Relaxed structures: Ru3IrCo3

The amount of Mn in Ru3IrCo3 was varied, by putting it in place of one Ru atom (site 6 of 6) in cells of 42 and 14 atoms. In each cell the atoms and the lattice relaxed.

Ru3IrCo3 (P3m1), spin-polarized, relaxed in PBEsol:
{"group": "P3m1", "cell": {"a": 2.64, "c": 28.642}, "sites": [["Co", "1b", "1/3", "2/3", 0.4006], ["Co", "1b", "1/3", "2/3", 0.5333], ["Co", "1c", "2/3", "1/3", 0.0391], ["Co", "1c", "2/3", "1/3", 0.1782], ["Co", "1c", "2/3", "1/3", 0.4666], ["Co", "1c", "2/3", "1/3", 0.5993], ["Ir", "1b", "1/3", "2/3", 0.2497], ["Ir", "1c", "2/3", "1/3", 0.3286], ["Ru", "1b", "1/3", "2/3", 0.1087], ["Ru", "1b", "1/3", "2/3", 0.6701], ["Ru", "1b", "1/3", "2/3", 0.8191], ["Ru", "1b", "1/3", "2/3", 0.9684], ["Ru", "1c", "2/3", "1/3", 0.744], ["Ru", "1c", "2/3", "1/3", 0.8943]]}

Mn substituting for Ru (site 6 of 6) in Ru3IrCo3 (P3m1), 5.56% Mn, spin-polarized, relaxed in PBEsol:
{"group": "P31m", "cell": {"a": 4.564, "c": 28.592}, "sites": [["Co", "1a", 0, 0, 0.4003], ["Co", "1a", 0, 0, 0.5335], ["Co", "2b", "1/3", "2/3", 0.4003], ["Co", "2b", "1/3", "2/3", 0.5334], ["Co", "3c", 0, 0.3239, 0.0377], ["Co", "3c", 0, 0.3333, 0.4665], ["Co", "3c", 0, 0.3334, 0.5996], ["Co", "3c", 0, 0.3343, 0.1776], ["Ir", "1a", 0, 0, 0.2492], ["Ir", "2b", "1/3", "2/3", 0.2493], ["Ir", "3c", 0, 0.3333, 0.3282], ["Mn", "1a", 0, 0, 0.9673], ["Ru", "1a", 0, 0, 0.1081], ["Ru", "1a", 0, 0, 0.6707], ["Ru", "1a", 0, 0, 0.8201], ["Ru", "2b", "1/3", "2/3", 0.1076], ["Ru", "2b", "1/3", "2/3", 0.6707], ["Ru", "2b", "1/3", "2/3", 0.82], ["Ru", "2b", "1/3", "2/3", 0.9689], ["Ru", "3c", 0, 0.3301, 0.8958], ["Ru", "3c", 0, 0.3334, 0.7448]]}

Mn substituting for Ru (site 6 of 6) in Ru3IrCo3 (P3m1), 16.7% Mn, spin-polarized, relaxed in PBEsol:
14
Lattice="2.6246 0 0 -1.3123 2.273 0 0 0 28.4914" pbc="T T T"
Co 1.312 0.758 0.976
Ru 0 1.515 2.992
Co 1.312 0.758 4.997
Ir 0 1.515 7.057
Ir 1.312 0.758 9.331
Co 0 1.515 11.401
Co 1.312 0.758 13.298
Co 0 1.515 15.216
Co 1.312 0.758 17.113
Ru 0 1.515 19.151
Ru 1.312 0.758 21.277
Ru 0 1.515 23.418
Ru 1.312 0.758 25.617
Mn 0 1.515 27.595
